Relaxed structures: IrRh2In3

Films of IrRh2In3 with (010) faces were cut to different thicknesses. Each has the bulk's composition, and bare surfaces. Indices refer to the conventional cell of the ordered crystal (Cmmm). On the cubic axes of the simpler crystal in which Rh and Ir aren't told apart, (010) is of the type {110}. The in-plane lattice was held at the bulk's, and all atoms relaxed.

IrRh2In3 (Cmmm), relaxed in PBEsol:
{"group": "Cmmm", "cell": {"a": 4.387, "b": 13.149, "c": 6.791}, "sites": [["In", "4l", 0, 0.5, 0.2489], ["In", "8n", 0, 0.1661, 0.2472], ["Ir", "4j", 0, 0.3329, 0.5], ["Rh", "2a", 0, 0, 0], ["Rh", "2d", 0, 0, 0.5], ["Rh", "4i", 0, 0.3335, 0]]}

The (010) surface of IrRh2In3 (Cmmm), 6.6 Å film, relaxed in r2SCAN:
12
Lattice="6.7799 0 0 0 4.4215 0 0 0 17.3951" pbc="T T F"
In 1.709 2.211 6.315
In 5.071 2.211 6.315
Rh 0 0 6.604
Ir 3.39 0 6.624
In 1.674 0 8.698
In 5.106 0 8.698
Rh 0 2.211 8.698
Rh 3.39 2.211 8.698
Rh 0 0 10.792
Ir 3.39 0 10.771
In 1.709 2.211 11.081
In 5.071 2.211 11.081

The (010) surface of IrRh2In3 (Cmmm), 6.6 Å film, relaxed in PBEsol:
12
Lattice="6.7915 0 0 0 4.3868 0 0 0 17.3951" pbc="T T F"
In 1.708 2.193 6.334
In 5.084 2.193 6.334
Rh 0 0 6.624
Ir 3.396 0 6.645
In 1.676 0 8.698
In 5.116 0 8.698
Rh 0 2.193 8.698
Rh 3.396 2.193 8.698
Ir 3.396 0 10.75
Rh 0 0 10.771
In 1.708 2.193 11.061
In 5.084 2.193 11.061

The (010) surface of IrRh2In3 (Cmmm), 13.1 Å film, relaxed in r2SCAN:
24
Lattice="6.7799 0 0 0 4.4215 0 0 0 23.9697" pbc="T T F"
In 1.714 2.211 6.236
In 5.066 2.211 6.236
Rh 0 0 6.579
Ir 3.39 0 6.588
In 1.685 0 8.665
In 5.095 0 8.665
Rh 0 2.211 8.67
Rh 3.39 2.211 8.725
Rh 0 0 10.88
Ir 3.39 0 10.891
In 1.673 2.211 10.865
In 5.107 2.211 10.865
In 1.673 0 13.104
In 5.107 0 13.104
Rh 0 2.211 13.09
Ir 3.39 2.211 13.079
Rh 3.39 0 15.244
Rh 0 0 15.299
In 1.685 2.211 15.304
In 5.095 2.211 15.304
Rh 0 2.211 17.391
Ir 3.39 2.211 17.382
In 1.714 0 17.734
In 5.066 0 17.734

The (010) surface of IrRh2In3 (Cmmm), 13.1 Å film, relaxed in PBEsol:
24
Lattice="6.7915 0 0 0 4.3868 0 0 0 23.9697" pbc="T T F"
In 1.714 2.193 6.285
In 5.077 2.193 6.285
Rh 0 0 6.628
Ir 3.396 0 6.635
In 1.687 0 8.697
In 5.104 0 8.697
Rh 0 2.193 8.691
Rh 3.396 2.193 8.746
Rh 0 0 10.89
Ir 3.396 0 10.902
In 1.674 2.193 10.872
In 5.117 2.193 10.872
In 1.674 0 13.098
In 5.117 0 13.098
Rh 0 2.193 13.079
Ir 3.396 2.193 13.068
Rh 3.396 0 15.224
Rh 0 0 15.279
In 1.687 2.193 15.273
In 5.104 2.193 15.273
Rh 0 2.193 17.342
Ir 3.396 2.193 17.335
In 1.714 0 17.685
In 5.077 0 17.685

The (010) surface of IrRh2In3 (Cmmm), 19.7 Å film, relaxed in r2SCAN:
36
Lattice="6.7799 0 0 0 4.4215 0 0 0 30.5443" pbc="T T F"
In 1.717 2.211 6.203
In 5.063 2.211 6.203
Rh 0 0 6.555
Ir 3.39 0 6.564
In 1.685 0 8.639
In 5.095 0 8.639
Rh 0 2.211 8.64
Rh 3.39 2.211 8.704
In 1.671 2.211 10.834
In 5.109 2.211 10.834
Rh 0 0 10.861
Ir 3.39 0 10.874
In 1.679 0 13.066
In 5.101 0 13.066
Rh 0 2.211 13.07
Ir 3.39 2.211 13.063
Rh 0 0 15.272
Rh 3.39 0 15.272
In 1.69 2.211 15.272
In 5.09 2.211 15.272
In 1.679 0 17.478
In 5.101 0 17.478
Rh 0 2.211 17.475
Ir 3.39 2.211 17.481
Rh 0 0 19.684
Ir 3.39 0 19.67
In 1.671 2.211 19.71
In 5.109 2.211 19.71
Rh 3.39 2.211 21.84
In 1.685 0 21.906
In 5.095 0 21.906
Rh 0 2.211 21.904
Rh 0 0 23.989
Ir 3.39 0 23.98
In 1.717 2.211 24.341
In 5.063 2.211 24.341

The (010) surface of IrRh2In3 (Cmmm), 19.7 Å film, relaxed in PBEsol:
36
Lattice="6.7915 0 0 0 4.3868 0 0 0 30.5443" pbc="T T F"
In 1.716 2.193 6.28
In 5.075 2.193 6.28
Rh 0 0 6.627
Ir 3.396 0 6.635
In 1.687 0 8.694
In 5.104 0 8.694
Rh 0 2.193 8.687
Rh 3.396 2.193 8.748
Rh 0 0 10.895
Ir 3.396 0 10.908
In 1.673 2.193 10.867
In 5.119 2.193 10.867
In 1.68 0 13.084
In 5.111 0 13.084
Rh 0 2.193 13.086
Ir 3.396 2.193 13.077
Rh 0 0 15.272
Rh 3.396 0 15.272
In 1.693 2.193 15.272
In 5.099 2.193 15.272
In 1.68 0 17.46
In 5.111 0 17.46
Rh 0 2.193 17.458
Ir 3.396 2.193 17.468
Rh 0 0 19.649
Ir 3.396 0 19.636
In 1.673 2.193 19.677
In 5.119 2.193 19.677
Rh 3.396 2.193 21.796
In 1.687 0 21.851
In 5.104 0 21.851
Rh 0 2.193 21.858
Rh 0 0 23.917
Ir 3.396 0 23.909
In 1.716 2.193 24.265
In 5.075 2.193 24.265
